Relaxed structures: Mg3Cd

The outermost plane of Cd on both faces of a (111) film of Mg3Cd was replaced by Ag, Hg or Bi. The film has 12 atoms in its cell. They relaxed, at the in-plane lattice that an earlier step gave it.

A (111) film of Mg3Cd, about 8 Å thick, relaxed in LDA (VASP):
12
Lattice="6.1347 0 0 -3.0673 5.3128 0 0 0 18.009" pbc="T T F"
Mg 0 1.784 6.388
Mg -1.522 4.421 6.388
Mg 1.522 4.421 6.388
Cd 3.067 1.771 6.497
Mg 1.534 0.885 9.004
Mg 4.601 0.885 9.004
Cd 0 3.542 9.004
Mg 3.067 3.542 9.004
Cd 0 0 11.512
Mg -1.522 2.663 11.621
Mg 1.522 2.663 11.621
Mg 0 5.299 11.621

A (111) film of Mg3Cd, about 8 Å thick, relaxed in revPBE (SIESTA):
12
Lattice="6.1347 0 0 -3.0673 5.3128 0 0 0 18.009" pbc="T T F"
Mg 0 1.779 6.268
Cd 3.067 1.771 6.29
Mg -1.527 4.423 6.268
Mg 1.527 4.423 6.268
Mg 1.534 0.885 9.004
Mg 4.601 0.885 9.004
Cd 0 3.542 9.004
Mg 3.067 3.542 9.004
Cd 0 0 11.719
Mg -1.527 2.66 11.741
Mg 1.527 2.66 11.741
Mg 0 5.305 11.741

A (111) film of Mg3Cd, about 8 Å thick, with Ag for the outermost Cd, relaxed in LDA (VASP):
12
Lattice="6.1347 0 0 -3.0673 5.3128 0 0 0 18.2326" pbc="T T F"
Mg 0 1.776 6.503
Mg -1.53 4.425 6.503
Mg 1.53 4.425 6.503
Ag 3.067 1.771 6.85
Mg 1.534 0.885 9.116
Mg 4.601 0.885 9.116
Cd 0 3.542 9.116
Mg 3.067 3.542 9.116
Ag 0 0 11.383
Mg -1.53 2.659 11.729
Mg 1.53 2.659 11.729
Mg 0 5.308 11.729

A (111) film of Mg3Cd, about 8 Å thick, with Ag for the outermost Cd, relaxed in revPBE (SIESTA):
12
Lattice="6.1347 0 0 -3.0673 5.3128 0 0 0 18.2326" pbc="T T F"
Mg 0 1.772 6.386
Mg -1.533 4.427 6.386
Mg 1.533 4.427 6.386
Ag 3.067 1.771 6.637
Mg 1.534 0.885 9.116
Mg 4.601 0.885 9.116
Cd 0 3.542 9.116
Mg 3.067 3.542 9.116
Ag 0 0 11.596
Mg -1.533 2.657 11.847
Mg 1.533 2.657 11.847
Mg 0 5.312 11.847

A (111) film of Mg3Cd, about 8 Å thick, with Hg for the outermost Cd, relaxed in LDA (VASP) (doubtful):
12
Lattice="6.1347 0 0 -3.0673 5.3128 0 0 0 18.2326" pbc="T T F"
Mg 0 1.789 6.511
Mg -1.518 4.418 6.511
Mg 1.518 4.418 6.511
Hg 3.067 1.771 6.706
Mg 1.534 0.885 9.116
Mg 4.601 0.885 9.116
Cd 0 3.542 9.116
Mg 3.067 3.542 9.116
Hg 0 0 11.526
Mg -1.518 2.665 11.722
Mg 1.518 2.665 11.722
Mg 0 5.295 11.722

A (111) film of Mg3Cd, about 8 Å thick, with Hg for the outermost Cd, relaxed in revPBE (SIESTA):
12
Lattice="6.1347 0 0 -3.0673 5.3128 0 0 0 18.2326" pbc="T T F"
Mg 0 1.781 6.383
Mg -1.525 4.422 6.383
Mg 1.525 4.422 6.383
Hg 3.067 1.771 6.527
Mg 1.534 0.885 9.116
Mg 4.601 0.885 9.116
Cd 0 3.542 9.116
Mg 3.067 3.542 9.116
Hg 0 0 11.705
Mg -1.525 2.661 11.849
Mg 1.525 2.661 11.849
Mg 0 5.303 11.849

A (111) film of Mg3Cd, about 8 Å thick, with Bi for the outermost Cd, relaxed in LDA (VASP):
12
Lattice="6.1347 0 0 -3.0673 5.3128 0 0 0 18.2326" pbc="T T F"
Bi 3.067 1.771 6.28
Mg 0 1.791 6.607
Mg -1.516 4.417 6.607
Mg 1.516 4.417 6.607
Mg 1.534 0.885 9.116
Mg 4.601 0.885 9.116
Cd 0 3.542 9.116
Mg 3.067 3.542 9.116
Mg -1.516 2.666 11.626
Mg 1.516 2.666 11.626
Mg 0 5.293 11.626
Bi 0 0 11.952

A (111) film of Mg3Cd, about 8 Å thick, with Bi for the outermost Cd, relaxed in revPBE (SIESTA):
12
Lattice="6.1347 0 0 -3.0673 5.3128 0 0 0 18.2326" pbc="T T F"
Bi 3.067 1.771 6.052
Mg 0 1.78 6.512
Mg -1.526 4.423 6.512
Mg 1.526 4.423 6.512
Mg 1.534 0.885 9.116
Mg 4.601 0.885 9.116
Cd 0 3.542 9.116
Mg 3.067 3.542 9.116
Mg -1.526 2.661 11.72
Mg 1.526 2.661 11.72
Mg 0 5.303 11.72
Bi 0 0 12.181
